Fe2Tl2F7 (Imma)

The starting structure is that of Ag2NiAlF7 (Imma), with Al replaced by Fe, Ag replaced by Tl, and Ni replaced by Fe.

Method
VASP relaxed the atoms and the lattice in PBE+U, with PBE PAW potentials (F, Fe_pv, Tl_d), a 520 eV cutoff, Gaussian smearing of 0.05 eV, U = 5.3 eV on Fe d and 4×4×4 k-points along the computed cell's own vectors. r2SCAN was run once at that geometry, with no U, from the same starting spins. The spins are collinear and spin–orbit coupling is left out, so no moment has an orbital part. An atom's moment is the part within a sphere round it, so the atoms' moments needn't add up to the cell's. In a test, such moments on V to Ni lay typically 0.2 to 0.4 μB from measured ordered moments. In a test, a search of spin orders like the one below ended with antiparallel spins for three in four known antiferromagnets, and with parallel ones for seven in eight ferromagnets.

Computing times, on virtual CPUs of a shared server
Method | k-points | Work | Runs | Total CPU time
PBE+U (VASP) | 4×4×4 | 1 cell of 22 atoms, relaxed | 7 | 21 h
r2SCAN (VASP) | 4×4×4 | 1 cell of 22 atoms, fixed geometry | 1 | 15 h
A total includes any relaxation, mostly from another method's geometry, and further runs for band edges, spin states, other properties or references, whose cells and meshes can differ.

The PBE+U formation energy is against the pure elements, each relaxed by the same method but with no U on Fe. It includes the fitted corrections of Wang et al. (2021) that the Materials Project uses: −0.462 eV for each F and −2.256 eV for each Fe. In a test on known compounds, such values lay typically 0.05 eV per atom from measured enthalpies, and over 0.18 in one case of ten. It doesn't show whether the crystal is stable against other compounds.

Structure
The crystal is orthorhombic (Imma). Its 22-atom cell in JSON:
{"lattice_angstrom": [[-3.9709, 5.3925, 4.222], [3.9709, -5.3925, 4.222], [3.9709, 5.3925, -4.222]], "species": ["F", "F", "F", "F", "F", "F", "F", "F", "F", "F", "F", "F", "F", "F", "Fe", "Fe", "Fe", "Fe", "Tl", "Tl", "Tl", "Tl"], "fractional": [[0.786, 0.701, 0.085], [0.116, 0.701, 0.415], [0.5376, 0.6009, 0.2934], [0.8075, 0.2442, 0.2066], [0.8075, 0.6009, 0.5633], [0.5376, 0.2442, 0.9367], [0.4624, 0.7558, 0.0633], [0.1925, 0.3991, 0.4367], [0.1925, 0.7558, 0.7934], [0.4624, 0.3991, 0.7066], [0.5958, 0.8458, 0.75], [0.214, 0.299, 0.915], [0.884, 0.299, 0.585], [0.4042, 0.1542, 0.25], [0.5, 0.5, 0.0], [0.0, 0.5, 0.5], [0.5, 0.0, 0.0], [0.5, 0.5, 0.5], [0.0, 0.0, 0.0], [0.5, 0.0, 0.5], [0.0, 0.5, 0.0], [0.0, 0.0, 0.5]]}

Spin moments in μB, in the same order of atoms:
PBE+U: 0.08 0.08 0.06 0.06 0.06 0.06 0.06 0.06 0.06 0.06 −0.02 0.08 0.08 −0.02 4.41 4.41 −3.78 −3.78 0.01 0.01 0.01 0.01
r2SCAN: 0.09 0.09 0.03 0.03 0.03 0.03 0.03 0.03 0.03 0.03 −0.07 0.09 0.09 −0.07 4.16 4.16 −3.86 −3.86 0.01 0.01 0.01 0.01

Results
Property | Method and value
Net spin moment of the 22-atom cell | PBE+U gives 2.00 μB, r2SCAN gives 1.15 μB
Formation energy | PBE+U gives −2.445 eV/atom
Volume | PBE+U gives 16.44 Å³ per atom

In PBE+U the state given has antiparallel spins that don't cancel, and a gap at the computed k-points. Its spins started with sizes of 5 μB on Fe. The crystal was first relaxed from a start with parallel spins, and two other patterns of signs were then tried at that geometry. The lower lay 30 meV per atom of Fe below the first state, so it was relaxed in its turn and is the one given. The first had parallel spins, with a net moment of 18.00 μB for this cell. An order that wasn't tried may lie lower. The relaxation kept the symmetry of the atoms and their starting spins. Any distortions of under 0.02 Å were then averaged out. r2SCAN reached another spin state than PBE+U did.